Relaxed structures: Li3RuO4

In Li3RuO4, one O atom in 16 (next to 5 Li and 1 Ru) was replaced by F or Cl. All runs used one cell of 32 atoms, in which the atoms and the lattice relaxed.

Li3RuO4 (P2/c), spin-polarized, relaxed in r2SCAN+D3(BJ):
{"group": "P2/c", "cell": {"a": 5.047, "b": 5.819, "c": 5.046, "beta": 110.15}, "sites": [["Li", "2e", 0, 0.1052, 0.75], ["Li", "2e", 0, 0.3647, 0.25], ["Li", "2f", 0.5, 0.1212, 0.25], ["O", "4g", 0.2569, 0.1362, 0.5184], ["O", "4g", 0.2726, 0.3884, 0.9945], ["Ru", "2f", 0.5, 0.3549, 0.75]]}

F substituting for O (next to 5 Li and 1 Ru) in Li3RuO4 (P2/c), 1 in 16, spin-polarized, relaxed in HSE06:
32
Lattice="3.3351 0.0192 4.7523 0.0075 5.8276 0.0185 -6.8813 0.0064 4.8005" pbc="T T T"
Li -0.461 5.138 1.133
Li -0.429 2.158 1.164
O -2.16 5.018 2.305
F 0.356 0.74 2.411
O 0.546 3.539 2.359
O -2.314 2.275 2.456
Li -1.365 0.637 3.626
Ru -3.885 2.081 3.608
Li -1.339 3.694 3.617
Li -3.893 5.126 3.627
Li 1.267 5.113 3.596
Ru 1.265 2.179 3.651
O -3.057 0.818 4.687
O 2.038 0.833 4.657
O -5.453 2.265 4.768
O -0.368 2.316 4.793
O -3.203 3.573 4.825
O 1.913 3.6 4.829
O -5.596 5.01 4.917
O -0.481 5.047 4.884
Li -4.681 0.717 5.957
Li 0.337 0.743 5.954
Li -2.229 2.159 5.993
Ru -4.756 3.742 6.001
Ru 0.314 3.779 5.988
Li -2.214 5.222 5.998
O -3.955 5.029 7.087
O -4.04 2.28 7.162
O -1.237 3.599 7.151
O -1.371 0.842 7.277
Li -3.118 0.67 8.349
Li -3.051 3.708 8.312

F substituting for O (next to 5 Li and 1 Ru) in Li3RuO4 (P2/c), 1 in 16, spin-polarized, relaxed in PBEsol:
32
Lattice="3.3183 0.0166 4.7557 0.0067 5.8333 0.0158 -6.8437 0.0051 4.8018" pbc="T T T"
Li -0.465 5.166 1.125
Li -0.422 2.143 1.173
O -2.132 5.044 2.311
F 0.36 0.733 2.418
O -2.285 2.279 2.448
O 0.55 3.515 2.374
Li -1.354 0.621 3.626
Ru -3.862 2.083 3.601
Li -1.346 3.712 3.625
Li -3.874 5.135 3.622
Li 1.256 5.117 3.591
Ru 1.256 2.183 3.668
O -3.031 0.795 4.695
O 2.034 0.814 4.669
O -5.428 2.28 4.768
O -0.383 2.313 4.793
O -3.184 3.566 4.82
O 1.928 3.592 4.837
O -5.585 5.045 4.908
O -0.479 5.067 4.863
Li -4.656 0.716 5.954
Li 0.32 0.73 5.967
Li -2.215 2.144 5.989
Ru -4.734 3.751 5.999
Ru 0.32 3.775 5.986
Li -2.199 5.245 5.998
O -3.919 5.057 7.1
O -4.034 2.285 7.175
O -1.234 3.593 7.151
O -1.374 0.817 7.261
Li -3.094 0.638 8.34
Li -3.034 3.724 8.317

F substituting for O (next to 5 Li and 1 Ru) in Li3RuO4 (P2/c), 1 in 16, spin-polarized, relaxed in r2SCAN:
32
Lattice="3.3315 0.0191 4.7658 0.0066 5.8385 0.0189 -6.855 0.0077 4.8009" pbc="T T T"
Li -0.458 5.159 1.141
Li -0.429 2.153 1.176
O -2.145 5.043 2.317
F 0.361 0.729 2.407
O 0.532 3.543 2.372
O -2.282 2.272 2.452
Li -1.351 0.636 3.626
Ru -3.868 2.082 3.608
Li -1.331 3.71 3.622
Li -3.875 5.138 3.628
Li 1.259 5.126 3.602
Ru 1.267 2.181 3.663
O -3.038 0.806 4.702
O 2.04 0.821 4.677
O -5.447 2.267 4.772
O -0.379 2.314 4.806
O -3.173 3.585 4.825
O 1.933 3.609 4.837
O -5.58 5.038 4.91
O -0.474 5.071 4.876
Li -4.671 0.719 5.964
Li 0.337 0.741 5.97
Li -2.213 2.158 5.998
Ru -4.734 3.755 6.007
Ru 0.321 3.788 5.999
Li -2.2 5.242 6.007
O -3.933 5.056 7.109
O -4.009 2.28 7.168
O -1.239 3.612 7.166
O -1.36 0.829 7.275
Li -3.039 3.722 8.333
Li -3.094 0.658 8.357

F substituting for O (next to 5 Li and 1 Ru) in Li3RuO4 (P2/c), 1 in 16, spin-polarized, relaxed in r2SCAN+D3(BJ):
32
Lattice="3.3078 0.0184 4.7402 0.0065 5.8026 0.0182 -6.7962 0.0072 4.7681" pbc="T T T"
Li -0.453 5.13 1.136
Li -0.429 2.136 1.172
O -2.126 5.019 2.307
F 0.359 0.719 2.387
O -2.248 2.252 2.431
O 0.515 3.527 2.361
Li -1.334 0.635 3.603
Ru -3.833 2.067 3.583
Ru 1.259 2.164 3.64
Li -1.316 3.69 3.597
Li -3.839 5.105 3.601
Li 1.249 5.095 3.582
O -3.01 0.793 4.678
O 2.027 0.808 4.658
O -5.411 2.248 4.744
O -0.387 2.292 4.78
O -3.132 3.568 4.792
O 1.934 3.591 4.805
O -0.465 5.046 4.838
O -5.531 5.016 4.87
Li -4.632 0.715 5.927
Li 0.338 0.735 5.935
Li -2.187 2.14 5.959
Ru -4.692 3.734 5.969
Ru 0.324 3.765 5.962
Li -2.177 5.209 5.969
O -3.96 2.259 7.121
O -1.236 3.594 7.125
O -3.897 5.033 7.072
O -1.344 0.814 7.223
Li -3.063 0.651 8.306
Li -3.013 3.701 8.288

Cl substituting for O (next to 5 Li and 1 Ru) in Li3RuO4 (P2/c), 1 in 16, spin-polarized, relaxed in HSE06:
32
Lattice="3.407 0.0742 4.8206 0.0498 5.9583 0.0567 -7.0031 -0.0116 4.8512" pbc="T T T"
Li -0.311 2.365 0.947
Li -0.424 4.988 1.136
Cl 0.266 0.746 2.408
O 0.647 3.69 2.386
O -2.242 5.085 2.406
O -2.423 2.344 2.515
Li -1.578 0.416 3.745
Ru -3.956 2.132 3.661
Ru 1.316 2.335 3.735
Li -1.419 3.723 3.746
Li -3.964 5.234 3.713
Li 1.573 5.227 3.71
O 2.102 0.972 4.698
O -3.132 0.854 4.757
O -5.514 2.339 4.846
O -0.309 2.479 4.891
O -3.249 3.611 4.882
O 1.951 3.784 4.955
O -5.632 5.063 4.959
O -0.521 5.193 5.073
Li -4.641 0.744 6.013
Li 0.383 0.818 6.035
Li -2.242 2.24 6.072
Ru -4.781 3.828 6.083
Ru 0.315 3.916 6.121
Li -2.195 5.42 6.201
O -3.945 5.131 7.156
O -4.08 2.396 7.285
O -1.246 3.704 7.273
O -1.401 0.94 7.412
Li -2.966 3.831 8.331
Li -3.122 0.785 8.504

Cl substituting for O (next to 5 Li and 1 Ru) in Li3RuO4 (P2/c), 1 in 16, spin-polarized, relaxed in PBEsol:
32
Lattice="3.3748 0.0717 4.8214 0.048 5.9336 0.0549 -7.0043 -0.0114 4.8993" pbc="T T T"
Li -0.277 2.344 0.938
Li -0.471 5.098 1.027
Cl 0.256 0.733 2.432
O 0.67 3.643 2.432
O -2.224 5.103 2.427
O -2.433 2.351 2.55
Ru -3.965 2.121 3.703
Li -3.97 5.215 3.747
Li 1.525 5.153 3.69
Li -1.58 0.46 3.781
Ru 1.3 2.306 3.761
Li -1.416 3.754 3.764
O 2.099 0.912 4.717
O -3.134 0.824 4.812
O -5.519 2.347 4.892
O -0.32 2.463 4.898
O -3.267 3.597 4.925
O 1.933 3.746 4.987
O -5.665 5.081 4.997
O -0.551 5.187 5.075
Li -4.686 0.718 6.025
Li 0.324 0.801 6.072
Li -2.279 2.212 6.12
Ru -4.798 3.818 6.13
Ru 0.302 3.898 6.147
Li -2.223 5.4 6.207
O -3.949 5.142 7.223
O -4.118 2.387 7.349
O -1.265 3.674 7.299
O -1.442 0.905 7.433
Li -2.989 3.82 8.378
Li -3.173 0.69 8.473

Cl substituting for O (next to 5 Li and 1 Ru) in Li3RuO4 (P2/c), 1 in 16, spin-polarized, relaxed in r2SCAN:
32
Lattice="3.4001 0.0703 4.8353 0.0462 5.9573 0.0546 -6.9887 -0.0093 4.8659" pbc="T T T"
Li -0.305 2.367 0.966
Li -0.454 5.067 1.072
Cl 0.269 0.735 2.414
O 0.639 3.678 2.417
O -2.232 5.107 2.415
O -2.401 2.344 2.527
Ru -3.949 2.13 3.677
Li -1.387 3.747 3.738
Li -3.954 5.234 3.721
Li 1.519 5.201 3.721
Li -1.564 0.451 3.763
Ru 1.318 2.318 3.756
O 2.106 0.934 4.727
O -3.121 0.84 4.787
O -5.515 2.344 4.864
O -0.323 2.459 4.911
O -3.233 3.622 4.902
O 1.965 3.775 4.972
O -5.631 5.086 4.969
O -0.516 5.199 5.063
Li -4.648 0.738 6.021
Li 0.365 0.809 6.064
Li -2.234 2.232 6.091
Ru -4.773 3.835 6.107
Ru 0.32 3.912 6.139
Li -2.194 5.406 6.199
O -3.934 5.15 7.199
O -4.064 2.386 7.308
O -1.251 3.705 7.297
O -1.397 0.919 7.422
Li -2.971 3.829 8.373
Li -3.129 0.735 8.489

Cl substituting for O (next to 5 Li and 1 Ru) in Li3RuO4 (P2/c), 1 in 16, spin-polarized, relaxed in r2SCAN+D3(BJ):
32
Lattice="3.3757 0.0631 4.8117 0.0401 5.9166 0.05 -6.9214 -0.0062 4.8299" pbc="T T T"
Li -0.322 2.354 0.986
Li -0.467 5.063 1.031
Cl 0.271 0.716 2.392
O 0.613 3.647 2.411
O -2.211 5.083 2.396
O -2.357 2.324 2.504
Li -1.533 0.476 3.748
Ru -3.909 2.115 3.651
Ru 1.309 2.286 3.734
Li -1.351 3.733 3.696
Li -3.913 5.199 3.69
Li 1.479 5.156 3.706
O 2.091 0.904 4.711
O -3.086 0.829 4.763
O -5.474 2.323 4.829
O -0.334 2.422 4.885
O -3.188 3.608 4.868
O 1.965 3.744 4.937
O -5.581 5.061 4.928
O -0.5 5.163 5.013
Li -4.602 0.734 5.984
Li 0.367 0.797 6.034
Li -2.203 2.213 6.049
Ru -4.73 3.812 6.067
Ru 0.324 3.88 6.099
Li -2.174 5.357 6.15
O -3.898 5.121 7.162
O -4.011 2.36 7.257
O -1.244 3.681 7.253
O -1.371 0.899 7.369
Li -2.953 3.798 8.333
Li -3.095 0.718 8.43
